Relaxed structures: CuInAl4S8

Biaxial strain was applied to CuInAl4S8 in the (11-20) plane. Positive strain is tensile. Indices refer to the conventional cell of the ordered crystal (R3m). On the cubic axes of the simpler crystal in which Al and In aren't told apart, (11-20) is of the type {110}. The atoms and the rest of the lattice relaxed, so that the only stress is the imposed one.

CuInAl4S8 (R3m), relaxed in PBE (VASP):
{"group": "R3m", "cell": {"a": 7.174, "c": 17.783}, "sites": [["Al", "3a", 0, 0, 0.6243], ["Al", "9b", 0.1765, 0.353, 0.8314], ["Cu", "3a", 0, 0, 0.3748], ["In", "3a", 0, 0, 0.0051], ["S", "3a", 0, 0, 0.2436], ["S", "3a", 0, 0, 0.757], ["S", "9b", 0.0076, 0.5038, 0.7584], ["S", "9b", 0.173, 0.3459, 0.5753]]}

CuInAl4S8 (R3m), -0.5% biaxial strain in the (11-20) plane, relaxed in PBE (VASP):
{"group": "Cm", "cell": {"a": 12.364, "b": 7.2, "c": 7.195, "beta": 124.94}, "sites": [["Al", "2a", 0.0073, 0, 0.4935], ["Al", "2a", 0.1238, 0.5, 0.8726], ["Al", "4b", 0.2435, 0.2348, 0.4946], ["Cu", "2a", 0.3759, 0, 0.1251], ["In", "2a", 0.0049, 0, 0.0149], ["S", "2a", 0.2437, 0, 0.7314], ["S", "2a", 0.2476, 0.5, 0.7248], ["S", "2a", 0.2552, 0, 0.2756], ["S", "2a", 0.2568, 0.5, 0.2712], ["S", "4b", 0.0101, 0.244, 0.2749], ["S", "4b", 0.4888, 0.2594, 0.726]]}

CuInAl4S8 (R3m), -1% biaxial strain in the (11-20) plane, relaxed in PBE (VASP):
{"group": "Cm", "cell": {"a": 12.302, "b": 7.227, "c": 7.159, "beta": 124.94}, "sites": [["Al", "2a", 0.0068, 0, 0.4928], ["Al", "2a", 0.1234, 0.5, 0.8724], ["Al", "4b", 0.2438, 0.2344, 0.4951], ["Cu", "2a", 0.377, 0, 0.1258], ["In", "2a", 0.0048, 0, 0.0146], ["S", "2a", 0.2438, 0, 0.7319], ["S", "2a", 0.247, 0.5, 0.7237], ["S", "2a", 0.2557, 0, 0.276], ["S", "2a", 0.2566, 0.5, 0.2714], ["S", "4b", 0.0098, 0.2437, 0.2743], ["S", "4b", 0.4889, 0.2593, 0.7263]]}

CuInAl4S8 (R3m), -1.5% biaxial strain in the (11-20) plane, relaxed in PBE (VASP):
{"group": "Cm", "cell": {"a": 12.24, "b": 7.255, "c": 7.123, "beta": 124.94}, "sites": [["Al", "2a", 0.0063, 0, 0.4923], ["Al", "2a", 0.1229, 0.5, 0.8723], ["Al", "4b", 0.2441, 0.2341, 0.4955], ["Cu", "2a", 0.378, 0, 0.1264], ["In", "2a", 0.0047, 0, 0.0143], ["S", "2a", 0.2439, 0, 0.7323], ["S", "2a", 0.2463, 0.5, 0.7226], ["S", "2a", 0.2563, 0, 0.2764], ["S", "2a", 0.2564, 0.5, 0.2717], ["S", "4b", 0.0094, 0.2434, 0.2738], ["S", "4b", 0.4891, 0.2593, 0.7266]]}

CuInAl4S8 (R3m), -1.5% biaxial strain in the (11-20) plane, other dimensions held, relaxed in PBE (VASP):
{"group": "Cm", "cell": {"a": 12.24, "b": 7.174, "c": 7.123, "beta": 124.94}, "sites": [["Al", "2a", 0.0068, 0, 0.4933], ["Al", "2a", 0.1237, 0.5, 0.8731], ["Al", "4b", 0.2438, 0.235, 0.495], ["Cu", "2a", 0.3762, 0, 0.1241], ["In", "2a", 0.0049, 0, 0.0148], ["S", "2a", 0.244, 0, 0.7321], ["S", "2a", 0.2469, 0.5, 0.7239], ["S", "2a", 0.2561, 0, 0.2758], ["S", "2a", 0.2567, 0.5, 0.2717], ["S", "4b", 0.0095, 0.2445, 0.2743], ["S", "4b", 0.4891, 0.2592, 0.7263]]}
